Relaxed structures: Sr3Al2Ge2

Films of Sr3Al2Ge2 with (010) faces were cut to different thicknesses. Each has the bulk's composition, and bare surfaces. The in-plane lattice was held at the bulk's, and all atoms relaxed.

The (010) surface of Sr3Al2Ge2 (Immm), 4.8 Å film, relaxed in r2SCAN:
14
Lattice="19.2277 0 0 0 4.2347 0 0 0 15.3905" pbc="T T F"
Sr 9.614 2.117 5.571
Sr 5.305 0 6.113
Sr 13.923 0 6.113
Al 1.308 2.117 7.478
Ge 7.01 2.117 7.494
Ge 12.217 2.117 7.494
Al 17.92 2.117 7.478
Ge 2.603 0 7.896
Al 8.306 0 7.913
Al 10.921 0 7.913
Ge 16.624 0 7.896
Sr 4.309 2.117 9.277
Sr 14.918 2.117 9.277
Sr 0 0 9.819

The (010) surface of Sr3Al2Ge2 (Immm), 4.8 Å film, relaxed in PBEsol:
14
Lattice="19.1452 0 0 0 4.2053 0 0 0 15.3905" pbc="T T F"
Sr 9.573 2.103 5.645
Sr 5.271 0 6.131
Sr 13.874 0 6.131
Al 1.315 2.103 7.5
Ge 6.958 2.103 7.488
Ge 12.187 2.103 7.488
Al 17.83 2.103 7.5
Ge 2.614 0 7.902
Al 8.258 0 7.89
Al 10.887 0 7.89
Ge 16.531 0 7.902
Sr 4.302 2.103 9.259
Sr 14.843 2.103 9.259
Sr 0 0 9.746

The (010) surface of Sr3Al2Ge2 (Immm), 7.2 Å film, relaxed in r2SCAN:
21
Lattice="19.2277 0 0 0 4.2347 0 0 0 17.7811" pbc="T T F"
Al 1.328 2.117 6.193
Al 17.9 2.117 6.193
Sr 5.816 0 6.468
Sr 13.411 0 6.468
Sr 9.614 2.117 6.644
Ge 2.559 0 6.696
Ge 16.669 0 6.696
Sr 0 0 8.891
Al 8.278 0 8.891
Al 10.949 0 8.891
Sr 3.465 2.117 8.891
Ge 6.845 2.117 8.891
Ge 12.383 2.117 8.891
Sr 15.763 2.117 8.891
Ge 2.559 0 11.085
Ge 16.669 0 11.085
Sr 9.614 2.117 11.137
Sr 5.816 0 11.313
Sr 13.411 0 11.313
Al 1.328 2.117 11.588
Al 17.9 2.117 11.588

The (010) surface of Sr3Al2Ge2 (Immm), 7.2 Å film, relaxed in PBEsol:
21
Lattice="19.1452 0 0 0 4.2053 0 0 0 17.7811" pbc="T T F"
Al 1.319 2.103 6.227
Al 17.826 2.103 6.227
Sr 5.797 0 6.521
Sr 13.348 0 6.521
Ge 2.559 0 6.741
Ge 16.587 0 6.741
Sr 9.573 2.103 6.695
Sr 0 0 8.891
Al 8.237 0 8.891
Al 10.908 0 8.891
Sr 3.459 2.103 8.891
Ge 6.789 2.103 8.891
Ge 12.356 2.103 8.891
Sr 15.686 2.103 8.891
Ge 2.559 0 11.04
Ge 16.587 0 11.04
Sr 9.573 2.103 11.086
Sr 5.797 0 11.26
Sr 13.348 0 11.26
Al 1.319 2.103 11.554
Al 17.826 2.103 11.554

The (010) surface of Sr3Al2Ge2 (Immm), 9.6 Å film, relaxed in r2SCAN:
28
Lattice="19.2277 0 0 0 4.2347 0 0 0 20.1716" pbc="T T F"
Sr 9.614 2.117 6.236
Sr 5.704 0 6.369
Sr 13.524 0 6.369
Al 1.315 2.117 6.477
Al 17.913 2.117 6.477
Ge 2.561 0 6.953
Ge 16.666 0 6.953
Al 8.332 0 8.522
Al 10.896 0 8.522
Ge 6.903 2.117 8.516
Ge 12.325 2.117 8.516
Sr 0 0 9.133
Sr 3.481 2.117 9.068
Sr 15.747 2.117 9.068
Sr 9.614 2.117 11.039
Sr 6.133 0 11.104
Sr 13.095 0 11.104
Al 1.282 2.117 11.65
Al 17.946 2.117 11.65
Ge 2.711 0 11.656
Ge 16.516 0 11.656
Ge 7.053 2.117 13.219
Ge 12.175 2.117 13.219
Al 8.299 0 13.695
Al 10.929 0 13.695
Sr 3.91 2.117 13.803
Sr 15.318 2.117 13.803
Sr 0 0 13.935

The (010) surface of Sr3Al2Ge2 (Immm), 9.6 Å film, relaxed in PBEsol:
28
Lattice="19.1452 0 0 0 4.2053 0 0 0 20.1716" pbc="T T F"
Sr 9.573 2.103 6.345
Sr 5.691 0 6.439
Sr 13.454 0 6.439
Al 1.314 2.103 6.546
Al 17.832 2.103 6.546
Ge 2.571 0 6.997
Ge 16.574 0 6.997
Al 8.29 0 8.565
Al 10.855 0 8.565
Ge 6.851 2.103 8.551
Ge 12.294 2.103 8.551
Sr 0 0 9.133
Sr 3.482 2.103 9.092
Sr 15.663 2.103 9.092
Sr 9.573 2.103 11.038
Sr 6.09 0 11.08
Sr 13.055 0 11.08
Ge 2.721 0 11.621
Ge 16.424 0 11.621
Al 1.282 2.103 11.607
Al 17.863 2.103 11.607
Ge 7.002 2.103 13.175
Ge 12.144 2.103 13.175
Al 8.259 0 13.626
Al 10.886 0 13.626
Sr 3.881 2.103 13.733
Sr 15.264 2.103 13.733
Sr 0 0 13.827

The (010) surface of Sr3Al2Ge2 (Immm), 12.0 Å film, relaxed in r2SCAN:
35
Lattice="19.2277 0 0 0 4.2347 0 0 0 22.5621" pbc="T T F"
Al 1.342 2.117 6.213
Al 17.886 2.117 6.213
Sr 5.831 0 6.397
Sr 13.397 0 6.397
Sr 9.614 2.117 6.521
Ge 2.597 0 6.672
Ge 16.63 0 6.672
Ge 6.886 2.117 8.717
Ge 12.342 2.117 8.717
Sr 0 0 8.794
Al 8.324 0 8.812
Al 10.904 0 8.812
Sr 3.505 2.117 8.849
Sr 15.723 2.117 8.849
Ge 2.677 0 11.281
Sr 6.06 0 11.281
Sr 13.167 0 11.281
Ge 16.551 0 11.281
Al 1.262 2.117 11.281
Sr 9.614 2.117 11.281
Al 17.965 2.117 11.281
Al 8.324 0 13.75
Al 10.904 0 13.75
Sr 3.505 2.117 13.713
Sr 15.723 2.117 13.713
Sr 0 0 13.768
Ge 6.886 2.117 13.845
Ge 12.342 2.117 13.845
Ge 2.597 0 15.89
Ge 16.63 0 15.89
Sr 9.614 2.117 16.041
Sr 5.831 0 16.165
Sr 13.397 0 16.165
Al 1.342 2.117 16.349
Al 17.886 2.117 16.349

The (010) surface of Sr3Al2Ge2 (Immm), 12.0 Å film, relaxed in PBEsol:
35
Lattice="19.1452 0 0 0 4.2053 0 0 0 22.5621" pbc="T T F"
Al 1.338 2.103 6.299
Al 17.807 2.103 6.299
Sr 5.814 0 6.493
Sr 13.331 0 6.493
Sr 9.573 2.103 6.622
Ge 2.605 0 6.749
Ge 16.54 0 6.749
Sr 0 0 8.833
Ge 6.839 2.103 8.762
Ge 12.306 2.103 8.762
Al 8.283 0 8.86
Al 10.862 0 8.86
Sr 3.497 2.103 8.896
Sr 15.648 2.103 8.896
Ge 2.68 0 11.281
Sr 6.019 0 11.281
Sr 13.126 0 11.281
Ge 16.465 0 11.281
Al 1.261 2.103 11.281
Sr 9.573 2.103 11.281
Al 17.884 2.103 11.281
Sr 0 0 13.729
Al 8.283 0 13.703
Al 10.862 0 13.703
Sr 3.497 2.103 13.666
Sr 15.648 2.103 13.666
Ge 6.839 2.103 13.8
Ge 12.306 2.103 13.8
Ge 2.605 0 15.813
Ge 16.54 0 15.813
Sr 9.573 2.103 15.94
Sr 5.814 0 16.069
Sr 13.331 0 16.069
Al 1.338 2.103 16.263
Al 17.807 2.103 16.263
